Relaxed structures: KCuGaF6

In KCuGaF6, every Cu atom was replaced by Co or Ni. Each began in the structure of KCuGaF6, and the atoms and the lattice relaxed within its symmetry.

KCuGaF6 (C2), spin-polarized, relaxed in r2SCAN (VASP):
{"group": "C2", "cell": {"a": 5.394, "b": 8.851, "c": 5.671, "beta": 92.05}, "sites": [["Cu", "2b", 0, 0.6771, 0.5], ["F", "4c", 0.1222, 0.5086, 0.6875], ["F", "4c", 0.1585, 0.2057, 0.7084], ["F", "4c", 0.1962, 0.8284, 0.6712], ["Ga", "2b", 0, 0.3396, 0.5], ["K", "2a", 0, 0.0004, 0]]}

KCuGaF6 (C2), spin-polarized, relaxed in PBEsol (GPAW):
{"group": "C2", "cell": {"a": 5.425, "b": 8.896, "c": 5.679, "beta": 92.07}, "sites": [["Cu", "2b", 0, 0.6767, 0.5], ["F", "4c", 0.1225, 0.5093, 0.6891], ["F", "4c", 0.1599, 0.2054, 0.7132], ["F", "4c", 0.1944, 0.8278, 0.6728], ["Ga", "2b", 0, 0.3392, 0.5], ["K", "2a", 0, 0.0014, 0]]}

KCuGaF6 (C2), spin-polarized, relaxed in BEEF-vdW (VASP):
{"group": "C2", "cell": {"a": 5.6, "b": 9.055, "c": 5.735, "beta": 92.66}, "sites": [["Cu", "2b", 0, 0.6771, 0.5], ["F", "4c", 0.1169, 0.5087, 0.6899], ["F", "4c", 0.1542, 0.2087, 0.7134], ["F", "4c", 0.1981, 0.8273, 0.6685], ["Ga", "2b", 0, 0.3384, 0.5], ["K", "2a", 0, 0.9978, 0]]}

KCuGaF6 (C2), spin-polarized, relaxed in PBEsol+U (VASP):
{"group": "C2", "cell": {"a": 5.324, "b": 8.852, "c": 5.697, "beta": 91.52}, "sites": [["Cu", "2b", 0, 0.6767, 0.5], ["F", "4c", 0.1206, 0.5093, 0.6874], ["F", "4c", 0.1656, 0.2051, 0.7032], ["F", "4c", 0.1935, 0.8262, 0.6749], ["Ga", "2b", 0, 0.3404, 0.5], ["K", "2a", 0, 0.0041, 0]]}

KCoGaF6 (P312), spin-polarized, relaxed in PBEsol (GPAW):
{"group": "P312", "cell": {"a": 5.285, "c": 5.66}, "sites": [["Co", "1d", "1/3", "2/3", 0.5], ["F", "6l", 0.3829, 0.0144, 0.6912], ["Ga", "1f", "2/3", "1/3", 0.5], ["K", "1a", 0, 0, 0]]}

KCoGaF6 (P312), spin-polarized, relaxed in BEEF-vdW (VASP):
{"group": "P312", "cell": {"a": 5.4, "c": 5.721}, "sites": [["Co", "1d", "1/3", "2/3", 0.5], ["F", "6l", 0.3892, 0.0187, 0.6906], ["Ga", "1f", "2/3", "1/3", 0.5], ["K", "1a", 0, 0, 0]]}

KNiGaF6 (P312), spin-polarized, relaxed in PBEsol (GPAW):
{"group": "P312", "cell": {"a": 5.218, "c": 5.717}, "sites": [["F", "6l", 0.378, 0.0104, 0.6888], ["Ga", "1f", "2/3", "1/3", 0.5], ["K", "1a", 0, 0, 0], ["Ni", "1d", "1/3", "2/3", 0.5]]}

KNiGaF6 (P312), spin-polarized, relaxed in BEEF-vdW (VASP):
{"group": "P312", "cell": {"a": 5.34, "c": 5.774}, "sites": [["F", "6l", 0.3847, 0.0153, 0.6883], ["Ga", "1f", "2/3", "1/3", 0.5], ["K", "1a", 0, 0, 0], ["Ni", "1d", "1/3", "2/3", 0.5]]}

KNiGaF6 (P312), spin-polarized, relaxed in PBEsol+U (VASP):
{"group": "P312", "cell": {"a": 5.181, "c": 5.715}, "sites": [["F", "6l", 0.3803, 0.0104, 0.6871], ["Ga", "1f", "2/3", "1/3", 0.5], ["K", "1a", 0, 0, 0], ["Ni", "1d", "1/3", "2/3", 0.5]]}
